Crystal record: Zr6MnSn2 (P-62m)

The starting structure is a calculated one from the Open Quantum Materials Database.

How was it computed?
The geometry is from r2SCAN (our DFT code, 500 eV cutoff) under symmetry constraints. Values from the hybrid HSE06 (our DFT code), PBEsol (our DFT code) and the machine-learned potential PET-OMat-S follow a separate relaxation.

Computing times, on virtual CPUs of a shared AMD EPYC server
Method | k-points | One run
r2SCAN (our DFT code) | 5×5×9 | 79 s on 1 CPU
r2SCAN (VASP) | 5×5×9 | not given
PBEsol (our DFT code) | 5×5×9 | 43 s on 1 CPU
r2SCAN (our DFT code, second run) | 5×5×9 | 57 s on 1 CPU
HSE06 (our DFT code) | 5×5×9 | 2.3 min on 8 CPUs
PET-OMat-S | n/a | under 1 s on 1 CPU
PBEsol+DMFT (w2dynamics) | 10×6×6 | not given
One run is the wall time to compute the 9-atom cell from scratch, at fixed geometry with those k-points, plus any analysis of its bands, orbitals and charges, which differs between methods. DMFT's k-points and times are for primitive cells, which can have fewer atoms, and one run covers its bands and all the iterations of its loop.

The properties listed below are for a state with no moment on Mn. The formation energy's elemental references include antiferromagnetic fcc Mn. HSE06 tends to make a metal's bands too wide and its moments too large, so a GGA is often nearer to measurement. The density of states is a broadened average over interpolated bands, and can be 20% or more from the value at the Fermi level itself. The k-mesh alone can make changes of about 3% in the density of states, so its trend here is hardly resolved.

Where are the atoms?
The crystal is hexagonal, P-62m (No. 189), with a = 7.998 Å, c = 3.492 Å. Its sites are Mn 1a (0, 0, 0); Zr 3f (0, 0.6096, 0), 3g (0, 0.2411, 1/2); Sn 2d (1/3, 2/3, 1/2).

What does the calculation predict?
Property | r2SCAN | HSE06 | PBEsol | PET-OMat-S
Formation energy (eV/atom) | −0.356 | −0.202 | −0.418 | −0.394
Volume per atom (Å³) | 21.49 | 21.37 | 20.78 | 21.57
Bulk modulus (GPa) | n/a | n/a | 115 | 103
Density of states at E_F (states/eV per atom) | 1.04 | 0.81 | 1.09 | n/a
Shear modulus (GPa) | n/a | n/a | 43 | 50
Debye temperature from elasticity (K) | n/a | n/a | 291 | 314
Highest phonon at Γ (cm⁻¹) | n/a | n/a | 212 | 214

It has no band gap in r2SCAN, and the states at the Fermi level are mainly Zr d. It has none in HSE06 either. Dynamical mean-field theory (PBEsol+DMFT in w2dynamics; U = 6 eV and J = 0.76 eV on Mn d) describes the paramagnet at 600 K. Such results depend on U and J. The paramagnet is a Fermi liquid. It has a mass enhancement of 1.1 and no large unscreened d moment.

What is known of its stability?
At 0 K, PBEsol finds no imaginary vibration at the zone centre, though HSE06 finds it unstable, with imaginary vibration at the zone centre (down to 71i cm⁻¹).